Relaxed structures from a DFT study of Hf on Ga's site in GaAs (F-43m)

They can include metastable forms and reference structures, such as a clean host or a free molecule. Learned potentials proposed many of the starting structures, and made any amorphous part.

A periodic cell (As27Ga26Hf, charge +1), relaxed in r2SCAN:
54
Lattice="-8.502 0 8.502 0 8.502 8.502 -8.502 8.502 0" pbc="T T T"
Ga -2.838 2.862 0.026
Ga -5.665 2.859 2.824
Ga -2.867 0.051 2.862
Ga -8.479 5.636 2.877
As -4.247 4.27 4.239
As -7.081 7.105 4.247
As -9.913 9.935 4.252
Ga -5.621 0.049 5.618
Ga -8.467 2.861 5.649
Ga -2.829 2.86 5.653
Ga -11.321 5.686 5.67
Ga -5.66 5.687 5.652
Ga -8.498 8.518 5.665
As -7.076 4.278 7.075
As -9.91 7.102 7.079
As -4.256 7.105 7.075
As -12.733 9.936 7.072
As -7.081 9.934 7.077
As -9.911 12.765 7.076
Ga -5.639 2.871 8.46
Ga -14.11 5.637 8.514
Ga -2.881 5.642 8.464
Ga -8.495 5.689 8.492
Ga -11.323 8.518 8.489
Ga -5.672 8.518 8.494
Ga -8.499 11.345 8.49
Hf -8.471 16.898 8.517
As -9.911 4.28 9.914
As -12.738 7.106 9.91
As -7.08 7.101 9.909
As -9.912 9.934 9.907
As -4.258 9.935 9.912
As -15.541 9.992 9.943
As -12.759 12.75 9.916
As -7.084 12.765 9.905
As -10.023 15.504 10.01
Ga -8.523 2.871 11.347
Ga -11.335 5.687 11.33
Ga -5.668 5.688 11.318
Ga -8.494 8.518 11.317
Ga -11.321 11.348 11.319
Ga -14.132 8.512 11.358
As -9.91 7.105 12.735
As -7.078 9.934 12.733
As -15.57 12.75 12.729
As -12.743 15.593 12.745
As -12.738 9.954 12.752
As -9.92 12.744 12.767
Ga -8.519 5.64 14.107
Ga -11.346 8.508 14.144
Ga -14.17 11.347 14.17
As -15.475 15.503 15.47
As -9.923 9.962 15.573
As -12.723 12.743 15.574

A periodic cell (As27Ga26Hf, charge -1), relaxed in r2SCAN:
54
Lattice="-8.502 0 8.502 0 8.502 8.502 -8.502 8.502 0" pbc="T T T"
Ga -2.894 0.063 2.84
Ga -5.7 2.913 2.788
Ga -8.519 5.751 2.826
As -4.261 4.295 4.225
As -7.064 7.152 4.22
As -9.925 9.947 4.233
Ga -5.646 0.064 5.594
Ga -2.837 2.878 5.648
Ga -8.483 2.982 5.595
Ga -5.673 5.719 5.649
Ga -8.493 8.53 5.653
Ga -2.048 7.769 6.436
As -7.065 4.293 7.074
As -9.926 7.115 7.064
As -4.285 7.062 7.128
As -12.754 9.948 7.064
As -7.071 9.964 7.052
As -9.924 12.801 7.063
Ga -5.715 2.811 8.498
Ga -11.394 2.978 8.507
Ga -14.162 5.747 8.477
Ga -8.507 5.698 8.483
Ga -11.336 8.53 8.498
Ga -5.685 8.529 8.48
Ga -8.517 11.365 8.47
Ga -11.458 14.084 8.547
As -9.912 4.288 9.924
As -7.08 7.107 9.906
As -12.767 7.15 9.929
As -15.59 9.838 9.9
As -9.934 9.964 9.917
As -4.28 9.983 9.888
As -7.12 12.838 9.872
As -12.788 12.646 9.963
As -10.079 15.558 9.953
Ga -8.486 2.811 11.276
Ga -5.685 5.632 11.301
Ga -11.335 5.717 11.316
Ga -8.505 8.529 11.303
Ga -14.058 8.664 11.435
Ga -11.406 11.245 11.437
As -9.853 7.058 12.701
As -7.101 9.984 12.71
As -15.521 12.644 12.704
As -9.946 12.809 12.684
As -12.781 15.607 12.71
As -12.511 9.722 12.976
Ga -16.937 14.082 14.033
Ga -14.047 11.241 14.083
Ga -11.347 14.202 14.146
As -15.532 15.555 15.416
As -10.002 10.239 15.488
As -12.805 12.807 15.548
Hf -8.694 8.491 16.791

A periodic cell (As27Ga26Hf, charge -1, atomic moments summing to 1.2 μB), relaxed in r2SCAN:
54
Lattice="-8.502 0 8.502 0 8.502 8.502 -8.502 8.502 0" pbc="T T T"
Ga -5.652 2.822 2.833
As -4.24 4.256 4.244
As -7.077 7.088 4.233
As -9.912 9.929 4.229
Ga -8.504 2.877 5.635
Ga -8.496 8.511 5.645
Ga -2.831 2.823 5.656
Ga -11.338 5.688 5.652
Ga -5.657 5.685 5.66
As -7.072 4.271 7.074
As -9.913 7.1 7.076
As -4.229 7.088 7.079
As -12.76 9.929 7.076
As -7.071 9.915 7.075
As -9.912 12.737 7.072
Hf -8.501 0.036 8.483
Ga -11.355 2.875 8.484
Ga -5.638 2.871 8.506
Ga -8.494 5.682 8.495
Ga -11.344 8.512 8.492
Ga -5.642 8.51 8.498
Ga -8.492 11.332 8.495
Ga -11.32 14.151 8.503
As -9.915 4.269 9.917
As -12.757 7.09 9.911
As -7.074 7.1 9.916
As -9.913 9.916 9.916
As -4.225 9.927 9.917
As -7.07 12.738 9.917
As -12.74 12.772 9.914
As -9.931 15.531 9.935
As -15.518 10.017 9.971
Ga -8.483 2.869 11.35
Ga -11.328 5.686 11.329
Ga -5.651 5.685 11.336
Ga -14.157 8.524 11.336
Ga -8.491 8.511 11.347
Ga -11.329 11.348 11.326
Ga -8.504 14.151 11.326
Ga -11.312 16.976 11.319
As -12.751 9.934 12.739
As -15.573 12.771 12.747
As -9.92 12.773 12.741
As -12.745 15.623 12.744
As -9.91 7.09 12.76
As -7.073 9.929 12.763
Ga -11.348 8.525 14.145
Ga -14.164 11.347 14.161
Ga -16.986 14.15 14.164
Ga -14.171 16.977 14.174
As -9.99 10.029 15.5
As -12.751 12.773 15.573
As -15.553 15.529 15.553
Ga -14.165 14.153 16.988

A periodic cell (As27Ga26Hf, charge -3), relaxed in r2SCAN:
54
Lattice="-8.502 0 8.502 0 8.502 8.502 -8.502 8.502 0" pbc="T T T"
Ga -2.335 2.276 0.441
As -4.286 4.299 4.223
As -7.118 7.175 4.152
As -9.925 9.96 4.212
Ga -8.407 2.941 5.516
Ga -2.827 2.887 5.644
Ga -5.709 5.763 5.607
Ga -8.504 8.544 5.646
Ga -2.14 7.887 6.286
As -7.061 4.302 7.043
As -9.928 7.091 7.056
As -4.306 7.069 7.109
As -7.056 9.948 7.069
As -12.75 9.955 7.067
As -9.919 12.82 7.074
Ga -5.679 2.865 8.515
Ga -8.516 5.678 8.489
Ga -11.345 8.505 8.497
Ga -5.695 8.505 8.525
Ga -8.509 11.363 8.477
Ga -11.397 14.173 8.569
As -15.674 9.947 9.808
As -10.007 15.754 9.8
As -12.83 7.134 9.88
As -7.072 7.052 9.933
As -9.927 9.941 9.916
As -7.122 12.845 9.867
As -9.912 4.304 9.957
As -4.346 9.907 10.014
As -12.742 12.702 9.97
Ga -8.594 14.33 11.19
Ga -8.428 2.906 11.327
Ga -11.385 5.725 11.28
Ga -8.505 8.497 11.314
Ga -14.171 8.701 11.306
Ga -5.74 11.397 11.307
Ga -11.379 11.26 11.44
Ga -14.15 14.132 11.38
Ga -11.407 16.959 11.387
As -9.89 12.847 12.639
As -9.847 6.988 12.682
As -7.048 9.913 12.719
As -15.461 12.664 12.82
As -12.747 15.532 12.848
As -12.616 9.72 12.865
Ga -16.877 14.15 14.127
Ga -13.947 11.283 14.201
Ga -11.35 14.036 14.247
Ga -14.187 16.968 14.209
As -10.338 10.431 14.947
As -15.661 15.649 15.641
As -12.576 12.584 15.799
Hf -8.958 8.998 16.528
Ga -14.139 14.15 16.87

A periodic cell (As27Ga26Hf, charge -3, atomic moments summing to 1.1 μB), relaxed in r2SCAN:
54
Lattice="-8.502 0 8.502 0 8.502 8.502 -8.502 8.502 0" pbc="T T T"
Ga -2.759 2.791 0.105
As -4.276 4.273 4.227
As -7.104 7.136 4.178
As -9.919 9.944 4.244
Ga -5.711 5.711 5.626
Ga -8.394 2.786 5.748
Ga -2.834 2.869 5.669
Ga -8.492 8.512 5.659
Ga -2.122 7.761 6.374
As -7.041 4.288 7.104
As -4.316 7.003 7.132
As -9.914 7.085 7.09
As -12.76 9.942 7.087
As -7.062 9.934 7.08
As -9.922 12.801 7.083
Ga -8.48 5.689 8.523
Ga -11.343 8.512 8.514
Ga -5.66 8.498 8.509
Ga -8.513 11.352 8.492
Ga -14.181 11.338 8.57
Ga -11.384 14.146 8.605
As -15.704 9.907 9.803
As -9.935 15.695 9.822
As -12.824 7.137 9.902
As -9.922 9.933 9.943
As -7.117 12.82 9.89
As -9.9 4.289 9.962
As -7.045 7.08 9.956
As -4.262 9.913 9.962
As -12.722 12.68 10.003
Ga -11.378 5.71 11.295
Ga -8.491 8.496 11.341
Ga -14.196 8.686 11.313
Ga -16.937 11.338 11.324
Ga -5.706 11.36 11.3
Ga -8.595 14.248 11.274
Ga -14.131 14.127 11.374
Ga -11.325 16.964 11.351
Ga -11.37 11.249 11.48
As -9.864 6.997 12.684
As -7.04 9.91 12.743
As -15.5 12.677 12.783
As -9.833 12.73 12.753
As -12.709 15.551 12.797
As -12.637 9.702 12.867
Ga -14.025 11.247 14.135
Ga -16.898 14.141 14.124
Ga -11.3 14.074 14.204
Ga -14.154 16.961 14.183
As -10.489 10.335 15.016
As -15.685 15.694 15.574
As -12.754 12.734 15.673
Hf -8.971 8.934 16.534
Ga -14.233 14.248 16.916

A periodic cell (As27Ga26Hf, charge -2, atomic moments summing to 0.6 μB), relaxed in r2SCAN:
54
Lattice="-8.502 0 8.502 0 8.502 8.502 -8.502 8.502 0" pbc="T T T"
As -4.259 4.28 4.228
As -7.086 7.143 4.186
As -9.914 9.946 4.234
Ga -8.447 2.916 5.627
Ga -5.686 5.721 5.624
Ga -2.823 2.873 5.66
Ga -8.484 8.524 5.652
Ga -2.086 7.764 6.387
As -7.054 4.293 7.075
As -4.292 7.027 7.132
As -9.915 7.105 7.072
As -12.75 9.945 7.074
As -7.056 9.945 7.067
As -9.908 12.8 7.077
Ga -5.685 2.84 8.518
Ga -11.358 2.912 8.547
Ga -8.489 5.698 8.496
Ga -11.335 8.521 8.507
Ga -5.658 8.518 8.5
Ga -8.503 11.354 8.486
Ga -11.405 14.111 8.582
As -9.959 15.633 9.837
As -9.909 4.293 9.934
As -12.799 7.142 9.907
As -7.054 7.094 9.931
As -15.635 9.896 9.857
As -9.922 9.945 9.933
As -4.251 9.946 9.933
As -7.102 12.813 9.889
As -12.751 12.666 9.986
Ga -8.467 2.843 11.304
Ga -11.361 5.718 11.301
Ga -8.487 8.517 11.329
Ga -5.688 11.369 11.307
Ga -14.149 14.138 11.345
Ga -8.549 14.253 11.27
Ga -11.327 16.987 11.329
Ga -14.123 8.671 11.37
Ga -11.384 11.246 11.459
As -9.846 7.017 12.691
As -7.06 9.943 12.745
As -15.498 12.663 12.746
As -9.897 12.798 12.695
As -12.74 15.595 12.755
As -12.568 9.704 12.919
Ga -14.025 11.241 14.11
Ga -16.9 14.112 14.09
Ga -11.323 14.147 14.168
Ga -14.162 16.986 14.17
As -10.321 10.32 15.165
As -15.648 15.632 15.547
As -12.79 12.794 15.599
Hf -8.847 8.807 16.64
Ga -14.214 14.248 16.946

A periodic cell (As27Ga26Hf, charge -2, atomic moments summing to 1.7 μB), relaxed in r2SCAN:
54
Lattice="-8.502 0 8.502 0 8.502 8.502 -8.502 8.502 0" pbc="T T T"
Ga -5.66 2.84 2.825
As -4.243 4.269 4.243
As -7.077 7.094 4.235
As -9.922 9.927 4.224
Ga -8.499 2.888 5.623
Ga -8.495 8.516 5.644
Ga -2.834 2.827 5.655
Ga -5.657 5.689 5.67
Ga -2.799 8.472 5.683
As -7.067 4.264 7.08
As -9.917 7.1 7.071
As -4.225 7.072 7.103
As -12.768 9.927 7.067
As -7.072 9.918 7.077
As -9.919 12.743 7.07
Ga -11.367 2.891 8.484
Ga -8.495 5.677 8.492
Ga -11.345 8.516 8.49
Ga -5.642 8.508 8.501
Ga -14.152 11.343 8.52
Ga -8.493 11.342 8.495
Ga -11.309 14.14 8.534
As -9.909 4.264 9.918
As -12.754 7.095 9.908
As -7.074 7.093 9.912
As -9.911 9.917 9.915
As -4.235 9.935 9.914
As -12.745 12.747 9.922
As -7.078 12.762 9.91
As -9.912 15.57 9.91
As -15.516 9.965 9.976
Ga -11.321 5.688 11.327
Ga -8.487 8.507 11.343
Ga -16.976 11.341 11.337
Ga -14.155 14.164 11.331
Ga -8.508 14.176 11.317
Ga -11.318 16.972 11.311
Ga -14.132 8.517 11.358
Ga -11.323 11.331 11.352
As -15.566 12.746 12.738
As -9.921 12.787 12.733
As -12.756 15.619 12.735
As -9.885 7.071 12.758
As -12.716 9.906 12.772
As -7.074 9.935 12.751
Ga -14.139 11.33 14.162
Ga -16.958 14.136 14.175
Ga -11.342 14.181 14.152
Ga -14.182 16.973 14.173
As -10.018 10.076 15.471
As -12.763 12.788 15.572
As -15.589 15.572 15.574
Hf -8.551 8.607 16.942
Ga -14.181 14.181 16.979

A periodic cell (As27Ga26Hf, atomic moments summing to 0.6 μB), relaxed in r2SCAN:
54
Lattice="-8.502 0 8.502 0 8.502 8.502 -8.502 8.502 0" pbc="T T T"
Ga -5.662 2.845 2.829
Ga -8.485 5.664 2.83
As -4.246 4.268 4.24
As -7.079 7.104 4.236
As -9.921 9.933 4.236
Ga -8.488 2.873 5.628
Ga -2.834 2.845 5.653
Ga -11.325 5.691 5.653
Ga -5.667 5.686 5.653
Ga -8.497 8.523 5.651
As -7.08 4.271 7.071
As -9.909 7.106 7.071
As -4.256 7.101 7.072
As -12.75 9.934 7.07
As -7.079 9.935 7.074
As -9.921 12.76 7.075
Ga -11.348 2.861 8.501
Ga -5.646 2.865 8.481
Ga -14.128 5.646 8.493
Ga -8.498 5.687 8.49
Ga -2.863 5.652 8.482
Hf -16.989 8.497 8.496
Ga -11.33 8.522 8.486
Ga -5.664 8.52 8.495
Ga -8.496 11.352 8.49
As -9.915 4.272 9.91
As -12.742 7.104 9.907
As -7.084 7.104 9.909
As -9.912 9.935 9.907
As -4.248 9.935 9.914
As -12.763 12.764 9.911
As -7.072 12.761 9.907
As -15.521 10.005 9.984
As -9.989 15.525 9.952
Ga -11.332 5.688 11.325
Ga -5.67 5.688 11.325
Ga -8.497 8.522 11.329
Ga -2.846 8.504 11.336
Ga -11.327 11.358 11.316
Ga -8.513 2.875 11.355
Ga -14.132 8.522 11.352
As -9.917 7.104 12.743
As -7.074 9.931 12.748
As -12.744 9.957 12.744
As -15.584 12.774 12.747
As -9.914 12.774 12.737
As -12.748 15.605 12.74
Ga -8.516 5.663 14.148
Ga -11.363 8.519 14.136
Ga -5.647 8.5 14.147
Ga -14.17 11.357 14.164
As -9.972 9.997 15.508
As -15.511 15.517 15.527
As -12.727 12.76 15.568

A periodic cell (As64Ga63Hf, charge +1), relaxed in r2SCAN:
128
Lattice="-11.336 0 11.336 0 11.336 11.336 -11.336 11.336 0" pbc="T T T"
Ga -2.866 2.864 0.024
Ga -5.666 5.661 0.014
Ga -8.455 8.455 0.022
Ga -5.674 2.838 2.842
Ga -8.497 5.663 2.84
Ga -2.839 5.673 2.841
Ga -5.663 8.494 2.84
Ga -2.878 0.021 2.878
Ga -0.02 2.868 2.87
Ga -11.317 8.455 2.881
Ga -8.465 11.319 2.872
As -4.252 4.252 4.252
As -7.084 7.084 4.253
As -9.918 9.918 4.263
As -12.753 12.752 4.264
Ga -5.668 0.003 5.669
Ga -8.495 2.837 5.663
Ga -2.842 2.838 5.673
Ga -11.324 5.661 5.671
Ga -5.669 5.668 5.668
Ga -0.01 5.662 5.668
Ga -14.168 8.5 5.68
Ga -8.498 8.494 5.674
Ga -2.838 8.494 5.662
Ga -11.336 11.334 5.681
Ga -5.666 11.319 5.67
Ga -8.504 14.165 5.674
As -7.085 4.252 7.084
As -9.92 7.085 7.087
As -4.253 7.085 7.084
As -12.753 9.918 7.09
As -7.088 9.915 7.089
As -15.588 12.751 7.084
As -9.919 12.753 7.09
As -12.757 15.584 7.086
Ga -8.458 0.02 8.459
Ga -5.663 2.838 8.494
Ga -11.315 2.864 8.471
Ga -14.166 5.667 8.508
Ga -8.497 5.673 8.497
Ga -2.841 5.663 8.495
Ga -16.993 8.5 8.505
Ga -11.334 8.502 8.505
Ga -5.675 8.493 8.498
Ga -0.021 8.455 8.456
Ga -14.17 11.337 8.503
Ga -8.504 11.333 8.505
Ga -2.866 11.316 8.47
Ga -11.34 14.168 8.503
Ga -5.671 14.164 8.507
Ga -8.501 16.991 8.503
As -9.918 4.26 9.919
As -12.753 7.086 9.92
As -7.086 7.084 9.921
As -15.582 9.918 9.92
As -9.92 9.919 9.921
As -4.263 9.918 9.918
As -18.408 12.752 9.919
As -12.754 12.752 9.919
As -7.089 12.753 9.919
As -15.586 15.584 9.915
As -9.918 15.581 9.918
As -12.753 18.406 9.919
Ga -8.466 2.867 11.315
Ga -11.336 5.677 11.337
Ga -5.669 5.662 11.325
Ga -14.168 8.502 11.339
Ga -8.504 8.502 11.335
Ga -2.881 8.456 11.314
Ga -16.991 11.334 11.337
Ga -11.336 11.336 11.336
Ga -5.681 11.334 11.337
Ga -14.17 14.168 11.333
Ga -8.503 14.168 11.339
Ga -11.337 16.987 11.336
Hf -11.329 22.621 11.344
As -12.753 4.261 12.756
As -15.585 7.085 12.754
As -9.919 7.086 12.754
As -18.409 9.918 12.756
As -12.752 9.919 12.753
As -7.089 9.918 12.754
As -21.203 12.808 12.804
As -15.583 12.753 12.754
As -9.919 12.752 12.754
As -4.264 12.752 12.755
As -18.409 15.595 12.757
As -12.755 15.581 12.754
As -7.087 15.583 12.757
As -15.603 18.401 12.761
As -9.92 18.407 12.754
As -12.836 21.175 12.833
Ga -8.505 5.669 14.167
Ga -11.338 8.502 14.168
Ga -5.678 8.5 14.169
Ga -14.168 11.333 14.169
Ga -8.503 11.337 14.17
Ga -16.998 14.166 14.168
Ga -11.333 14.167 14.17
Ga -14.17 16.991 14.171
As -12.751 7.084 15.586
As -15.583 9.915 15.585
As -9.919 9.918 15.584
As -7.084 12.75 15.589
As -18.407 12.757 15.601
As -12.753 12.753 15.584
As -21.25 15.595 15.599
As -15.588 15.582 15.592
As -9.916 15.583 15.586
As -18.422 18.415 15.586
As -12.76 18.401 15.606
As -15.6 21.244 15.602
Ga -8.503 8.5 16.994
Ga -11.336 11.334 16.992
Ga -14.166 14.164 17.002
Ga -17.003 17.001 17.005
As -12.754 9.918 18.41
As -15.597 12.754 18.413
As -9.918 12.751 18.41
As -18.417 15.581 18.421
As -12.755 15.593 18.414
As -21.247 18.401 18.406
As -15.584 18.414 18.424
As -18.406 21.243 18.408
As -12.796 12.798 21.215
As -18.403 18.401 21.249
As -21.174 21.175 21.175
As -15.595 15.593 21.255

A periodic cell (As64Ga63Hf, charge +1), relaxed in r2SCAN:
128
Lattice="-11.336 0 11.336 0 11.336 11.336 -11.336 11.336 0" pbc="T T T"
Ga -2.87 2.865 0.028
Ga -5.659 5.658 0.01
Ga -8.459 8.455 0.017
Hf -11.335 11.337 0.002
Ga -5.675 2.839 2.841
Ga -8.496 5.659 2.841
Ga -2.841 5.673 2.841
Ga -5.661 8.496 2.841
Ga -2.875 0.012 2.876
Ga -0.024 2.867 2.873
Ga -11.318 8.454 2.878
Ga -8.461 11.307 2.875
As -4.252 4.25 4.253
As -7.084 7.083 4.252
As -9.921 9.912 4.264
As -12.759 12.75 4.263
Ga -5.668 0.008 5.669
Ga -8.496 2.839 5.662
Ga -2.84 2.839 5.676
Ga -11.328 5.659 5.678
Ga -5.669 5.667 5.668
Ga -0.009 5.661 5.661
Ga -14.167 8.5 5.678
Ga -8.496 8.495 5.675
Ga -2.841 8.496 5.663
Ga -11.339 11.334 5.678
Ga -5.666 11.326 5.671
Ga -8.503 14.164 5.678
As -7.084 4.25 7.084
As -9.919 7.085 7.087
As -4.252 7.082 7.085
As -12.753 9.917 7.09
As -7.087 9.92 7.087
As -9.921 12.749 7.089
As -15.585 12.751 7.088
As -12.751 15.584 7.086
Ga -8.461 0.012 8.463
Ga -5.661 2.839 8.496
Ga -11.308 2.865 8.467
Ga -14.166 5.674 8.507
Ga -8.496 5.673 8.496
Ga -2.841 5.659 8.496
Ga -16.995 8.5 8.507
Ga -11.334 8.502 8.504
Ga -5.675 8.496 8.495
Ga -0.016 8.454 8.461
Ga -14.168 11.337 8.505
Ga -8.504 11.333 8.505
Ga -2.872 11.304 8.466
Ga -11.338 14.166 8.505
Ga -5.676 14.164 8.506
Ga -8.505 16.993 8.507
As -9.915 4.261 9.919
As -12.751 7.088 9.921
As -7.087 7.085 9.918
As -15.583 9.917 9.919
As -9.919 9.917 9.92
As -4.263 9.91 9.923
As -18.409 12.75 9.914
As -12.751 12.75 9.921
As -7.088 12.749 9.922
As -15.586 15.584 9.922
As -9.921 15.582 9.922
As -12.756 18.407 9.916
Ga -8.464 2.866 11.313
Ga -11.336 5.676 11.338
Ga -5.676 5.661 11.328
Ga -14.168 8.502 11.339
Ga -8.503 8.502 11.334
Ga -2.876 8.455 11.321
Ga -16.994 11.333 11.335
Ga -11.336 11.333 11.337
Ga -5.677 11.333 11.34
Ga -14.168 14.166 11.334
Ga -8.505 14.166 11.339
Ga -11.337 16.995 11.336
As -12.754 4.261 12.757
As -15.585 7.085 12.753
As -9.919 7.088 12.753
As -18.408 9.911 12.751
As -12.752 9.918 12.753
As -7.089 9.917 12.754
As -15.583 12.749 12.751
As -9.921 12.75 12.752
As -4.263 12.75 12.761
As -21.185 12.816 12.823
As -18.413 15.591 12.764
As -12.751 15.582 12.751
As -7.086 15.584 12.752
As -15.606 18.398 12.761
As -9.915 18.407 12.756
As -12.818 21.184 12.82
Ga -8.505 5.674 14.168
Ga -11.338 8.502 14.169
Ga -5.676 8.501 14.168
Ga -14.168 11.333 14.169
Ga -8.505 11.337 14.168
Ga -16.995 14.163 14.169
Ga -11.334 14.166 14.168
Ga -14.166 16.993 14.168
As -12.754 7.086 15.586
As -15.585 9.92 15.587
As -9.918 9.917 15.583
As -12.75 12.748 15.585
As -18.409 12.756 15.6
As -7.087 12.751 15.585
As -21.245 15.591 15.596
As -15.586 15.586 15.588
As -9.921 15.583 15.587
As -18.419 18.417 15.588
As -12.759 18.398 15.608
As -15.603 21.242 15.604
Ga -8.505 8.5 16.996
Ga -11.333 11.332 16.996
Ga -14.167 14.164 16.996
Ga -17.003 17.001 17.005
As -12.75 9.911 18.41
As -9.912 12.749 18.41
As -15.594 12.758 18.414
As -18.42 15.586 18.423
As -12.762 15.588 18.417
As -21.247 18.398 18.402
As -15.587 18.417 18.422
As -18.404 21.242 18.406
As -12.82 12.815 21.188
As -15.591 15.588 21.247
As -21.19 21.185 21.191
As -18.4 18.397 21.25

A periodic cell (As64Ga63Hf, atomic moments summing to 0.6 μB), relaxed in r2SCAN:
128
Lattice="-11.336 0 11.336 0 11.336 11.336 -11.336 11.336 0" pbc="T T T"
Ga -5.666 5.663 0.008
Ga -8.466 8.471 0.003
Ga -5.668 2.831 2.836
Ga -2.832 5.663 2.833
Ga -5.663 8.498 2.837
Ga -11.33 8.479 2.855
Ga -11.339 14.191 2.862
As -9.915 9.918 4.25
As -4.251 4.25 4.251
As -7.086 7.083 4.25
As -12.752 12.747 4.254
Ga -5.669 0.005 5.668
Ga -8.502 2.83 5.671
Ga -2.835 2.829 5.666
Ga -11.331 5.668 5.665
Ga -5.668 5.668 5.668
Ga -0.007 5.668 5.672
Ga -14.169 8.497 5.669
Ga -8.505 8.498 5.667
Ga -2.834 8.498 5.669
Ga -11.332 11.332 5.667
Ga -5.668 11.327 5.669
Ga -8.501 14.166 5.669
As -7.085 4.251 7.084
As -9.917 7.082 7.086
As -4.251 7.083 7.087
As -12.751 9.916 7.082
As -7.089 9.914 7.083
As -15.584 12.752 7.088
As -9.918 12.751 7.084
As -12.755 15.581 7.085
Ga -5.669 2.832 8.501
Ga -11.335 2.854 8.479
Ga -14.167 5.662 8.502
Ga -8.506 5.662 8.504
Ga -16.994 8.495 8.5
Ga -11.336 8.499 8.501
Ga -5.674 8.499 8.501
Ga -0.011 8.476 8.481
Ga -19.799 11.336 8.469
Ga -14.167 11.332 8.502
Ga -8.504 11.332 8.501
Ga -2.87 11.335 8.476
Ga -11.335 14.168 8.502
Ga -5.674 14.167 8.5
Ga -14.171 16.999 8.501
Ga -8.502 17.001 8.505
As -9.92 4.245 9.922
As -12.752 7.08 9.918
As -7.09 7.082 9.916
As -15.584 9.915 9.919
As -9.92 9.916 9.919
As -4.26 9.913 9.916
As -18.412 12.75 9.922
As -12.752 12.752 9.918
As -7.089 12.751 9.917
As -15.586 15.582 9.917
As -9.919 15.586 9.919
As -12.76 18.416 9.922
Ga -11.336 5.665 11.336
Ga -5.67 5.665 11.329
Ga -14.167 8.498 11.336
Ga -8.505 8.498 11.335
Ga -2.867 8.476 11.341
Ga -16.998 11.332 11.339
Ga -11.336 11.334 11.336
Ga -5.675 11.331 11.333
Ga -19.808 14.192 11.34
Ga -14.17 14.168 11.336
Ga -8.503 14.168 11.336
Ga -2.868 14.194 11.339
Ga -11.337 17.001 11.336
As -12.751 4.246 12.752
As -15.583 7.082 12.755
As -9.919 7.081 12.754
As -18.411 9.915 12.758
As -12.752 9.916 12.753
As -7.089 9.914 12.753
As -4.262 12.748 12.752
As -21.196 12.807 12.813
As -15.583 12.751 12.755
As -9.92 12.752 12.754
As -18.402 15.598 12.756
As -12.753 15.586 12.752
As -7.087 15.582 12.756
As -15.605 18.403 12.755
As -9.916 18.415 12.752
As -12.821 21.201 12.817
Ga -11.337 8.499 14.171
Ga -5.678 8.495 14.171
Ga -19.805 11.337 14.198
Ga -14.168 11.333 14.172
Ga -8.505 11.332 14.171
Ga -2.873 11.333 14.204
Ga -16.997 14.168 14.172
Ga -11.337 14.168 14.171
Ga -19.84 16.999 14.169
Ga -14.17 17.001 14.168
Ga -8.502 17 14.172
As -12.755 7.083 15.586
As -15.584 9.915 15.588
As -9.92 9.915 15.589
As -18.401 12.752 15.603
As -12.754 12.752 15.589
As -7.089 12.752 15.585
As -21.255 15.597 15.604
As -15.584 15.586 15.587
As -9.918 15.581 15.588
As -18.424 18.412 15.589
As -12.753 18.408 15.594
As -15.609 21.243 15.605
Ga -11.34 11.331 17.005
Ga -14.171 14.167 17.002
Ga -17.004 16.998 17.004
Ga -19.839 19.833 17.003
As -12.759 9.917 18.422
As -9.921 12.748 18.418
As -15.605 12.753 18.405
As -18.424 15.585 18.421
As -12.752 15.595 18.405
As -21.255 18.409 18.414
As -15.583 18.412 18.419
As -18.4 21.244 18.404
As -12.821 12.81 21.198
As -21.178 21.188 21.187
As -15.605 15.597 21.251
As -18.402 18.404 21.253
Hf -11.333 11.331 22.663

A periodic cell (As27Ga26Hf, charge +1), relaxed in HSE06:
54
Lattice="-8.502 0 8.502 0 8.502 8.502 -8.502 8.502 0" pbc="T T T"
Ga -2.838 2.862 0.026
Ga -5.665 2.859 2.824
Ga -2.867 0.051 2.862
Ga -8.479 5.636 2.877
As -4.247 4.27 4.239
As -7.081 7.105 4.247
As -9.913 9.935 4.252
Ga -5.621 0.049 5.618
Ga -8.467 2.861 5.649
Ga -2.829 2.86 5.653
Ga -11.321 5.686 5.67
Ga -5.66 5.687 5.652
Ga -8.498 8.518 5.665
As -7.076 4.278 7.075
As -9.91 7.102 7.079
As -4.256 7.105 7.075
As -12.733 9.936 7.072
As -7.081 9.934 7.077
As -9.911 12.765 7.076
Ga -5.639 2.871 8.46
Ga -14.11 5.637 8.514
Ga -2.881 5.642 8.464
Ga -8.495 5.689 8.492
Ga -11.323 8.518 8.489
Ga -5.672 8.518 8.494
Ga -8.499 11.345 8.49
Hf -8.471 16.898 8.517
As -9.911 4.28 9.914
As -12.738 7.106 9.91
As -7.08 7.101 9.909
As -9.912 9.934 9.907
As -4.258 9.935 9.912
As -15.541 9.992 9.943
As -12.759 12.75 9.916
As -7.084 12.765 9.905
As -10.023 15.504 10.01
Ga -8.523 2.871 11.347
Ga -11.335 5.687 11.33
Ga -5.668 5.688 11.318
Ga -8.494 8.518 11.317
Ga -11.321 11.348 11.319
Ga -14.132 8.512 11.358
As -9.91 7.105 12.735
As -7.078 9.934 12.733
As -15.57 12.75 12.729
As -12.743 15.593 12.745
As -12.738 9.954 12.752
As -9.92 12.744 12.767
Ga -8.519 5.64 14.107
Ga -11.346 8.508 14.144
Ga -14.17 11.347 14.17
As -15.475 15.503 15.47
As -9.923 9.962 15.573
As -12.723 12.743 15.574
